YAuIn5 (P4/mmm)

YAuIn5 was modelled from YCuIn5 (P4/mmm) by replacing Cu by Au.

How was it computed?
r2SCAN: meta-GGA DFT, gave the structure
HSE06: hybrid DFT, relaxed for itself
PBEsol: plane-wave DFT, relaxed for itself

Computing times, on virtual CPUs of a shared AMD EPYC server
Method | k-points | One run
r2SCAN | 8×8×5 | 58 s on 1 CPU
PBEsol | 8×8×5 | 34 s on 1 CPU
r2SCAN+SOC | 8×8×5 | 63 s on 2 CPUs
HSE06 | 7×7×4 | 52 s on 4 CPUs
One run is the wall time to compute the 7-atom cell from scratch, at fixed geometry with those k-points, plus any analysis of its bands, orbitals and charges, which differs between methods.

The resistivity is only the part that phonons cause in a perfect, ordered crystal, by the Boltzmann equation with harmonic phonons and no thermal expansion. In tests, half of 74 compounds measured 1.1 to 2 times r2SCAN's value, or 1.2 to 2.1 times PBEsol's, in part from their defects. A quarter measured more, carbides often several times as much, and a few about a third less than was computed. Spin-orbit coupling is left out, and can matter with Au: in tests with Ta, W, Re, Ir and Pt, leaving it out put the resistivity 4 to 36% low. The mean over directions is the inverse of the mean conductivity, and is near a polycrystal's value. HSE06 tends to make a metal's bands too wide and its moments too large, so a GGA is often nearer to measurement.

What does the calculation predict?
Property | r2SCAN | HSE06 | PBEsol
Formation energy (eV/atom) | −0.370 | −0.350 | −0.325
Volume per atom (Å³) | 24.39 | 24.50 | 23.76
Resistivity from phonons at 300 K (mean over directions), in μΩ cm | 22.0 | n/a | 20.9
Bulk modulus (GPa) | n/a | n/a | 67

It has no band gap in r2SCAN, and the states at the Fermi level are mainly In p and In s. It has none in HSE06 either.

What is known of its stability?
At 0 K, r2SCAN finds no imaginary vibration in a supercell of 126 atoms.

Where are the atoms?
The crystal is tetragonal (P4/mmm). Its primitive cell in POSCAR format:
YAuIn5
1.0
4.7703 0 0
0 4.7703 0
0 0 7.5033
Au Y In
1 1 5
Direct
0 0 0.5
0 0 0
0.5 0.5 0
0 0.5 0.2909
0 0.5 0.7091
0.5 0 0.2909
0.5 0 0.7091